Relaxed structures: Ge2Ga2Te5

In Ge2Ga2Te5, every Ga atom was replaced by Al, Sc or In. Each began in the structure of Ge2Ga2Te5, and the atoms and the lattice relaxed within its symmetry.

Ge2Sc2Te5 (P-3m1), held on the lattice of Ge2Ga2Te5, relaxed in rev-vdW-DF2 (VASP):
{"group": "P-3m1", "cell": {"a": 4.122, "c": 16.616}, "sites": [["Ge", "2d", "1/3", "2/3", 0.8976], ["Sc", "2c", 0, 0, 0.3199], ["Te", "1a", 0, 0, 0], ["Te", "2d", "1/3", "2/3", 0.2079], ["Te", "2d", "1/3", "2/3", 0.5887]]}
